Relaxed structures: WMo2CrC4

The Mo and W atoms of WMo2CrC4 were arranged in different patterns on the sites that they share. All patterns used one cell of 16 atoms with 6 of these sites, and the atoms and the lattice relaxed.

WMo2CrC4 (Pmm2), Pmm2 order with 44% unlike pairs, relaxed in r2SCAN (VASP):
{"group": "Pmm2", "cell": {"a": 2.881, "b": 5.546, "c": 4.969}, "sites": [["C", "2g", 0, 0.245, 0.0061], ["C", "2h", 0.5, 0.2408, 0.4932], ["Cr", "1a", 0, 0, 0.3342], ["Mo", "1c", 0.5, 0, 0.8326], ["Mo", "1d", 0.5, 0.5, 0.835], ["W", "1b", 0, 0.5, 0.333]]}

WMo2CrC4 (Pmm2), Pmm2 order with 44% unlike pairs, relaxed in PBEsol (GPAW):
{"group": "Pmm2", "cell": {"a": 2.858, "b": 5.522, "c": 4.931}, "sites": [["C", "2g", 0, 0.2449, 0.0062], ["C", "2h", 0.5, 0.2402, 0.493], ["Cr", "1a", 0, 0, 0.3339], ["Mo", "1c", 0.5, 0, 0.833], ["Mo", "1d", 0.5, 0.5, 0.8348], ["W", "1b", 0, 0.5, 0.3333]]}

WMo2CrC4 (Pmm2), Pmm2 order with 67% unlike pairs, relaxed in r2SCAN (VASP):
{"group": "Pmm2", "cell": {"a": 2.879, "b": 5.553, "c": 4.966}, "sites": [["C", "2g", 0, 0.2461, 0.0047], ["C", "2h", 0.5, 0.2401, 0.4946], ["Cr", "1a", 0, 0, 0.334], ["Mo", "1b", 0, 0.5, 0.3341], ["Mo", "1c", 0.5, 0, 0.8337], ["W", "1d", 0.5, 0.5, 0.8331]]}

WMo2CrC4 (Pmm2), Pmm2 order with 67% unlike pairs, relaxed in PBEsol (GPAW):
{"group": "Pmm2", "cell": {"a": 2.856, "b": 5.528, "c": 4.928}, "sites": [["C", "2g", 0, 0.2457, 0.0056], ["C", "2h", 0.5, 0.2398, 0.4938], ["Cr", "1a", 0, 0, 0.3334], ["Mo", "1b", 0, 0.5, 0.3343], ["Mo", "1c", 0.5, 0, 0.834], ["W", "1d", 0.5, 0.5, 0.833]]}

WMo2CrC4 (Cm), relaxed in PBEsol (GPAW):
{"group": "Cm", "cell": {"a": 5.714, "b": 11.05, "c": 5.698, "beta": 120.09}, "sites": [["C", "4b", 0.2466, 0.1273, 0.9943], ["C", "4b", 0.2475, 0.3726, 0.9939], ["C", "4b", 0.2531, 0.3701, 0.5071], ["C", "4b", 0.2536, 0.13, 0.506], ["Cr", "4b", 0.0832, 0.2498, 0.6664], ["Mo", "2a", 0.0827, 0.5, 0.1664], ["Mo", "2a", 0.0827, 0, 0.6665], ["Mo", "4b", 0.0833, 0.2504, 0.1666], ["W", "2a", 0.0834, 0, 0.1658], ["W", "2a", 0.0834, 0.5, 0.6659]]}

WMo2CrC4 (Pmm2), Pmm2 order with 22% unlike pairs, relaxed in r2SCAN (VASP):
{"group": "Pmm2", "cell": {"a": 2.88, "b": 5.555, "c": 4.962}, "sites": [["C", "2g", 0, 0.2457, 0.0049], ["C", "2h", 0.5, 0.2414, 0.4943], ["Cr", "1a", 0, 0, 0.3353], ["Mo", "1b", 0, 0.5, 0.3332], ["Mo", "1d", 0.5, 0.5, 0.8344], ["W", "1c", 0.5, 0, 0.8321]]}

WMo2CrC4 (Pmm2), Pmm2 order with 22% unlike pairs, relaxed in PBEsol (GPAW):
{"group": "Pmm2", "cell": {"a": 2.857, "b": 5.532, "c": 4.923}, "sites": [["C", "2g", 0, 0.2461, 0.0057], ["C", "2h", 0.5, 0.2413, 0.4935], ["Cr", "1a", 0, 0, 0.3348], ["Mo", "1b", 0, 0.5, 0.3334], ["Mo", "1d", 0.5, 0.5, 0.8343], ["W", "1c", 0.5, 0, 0.8326]]}
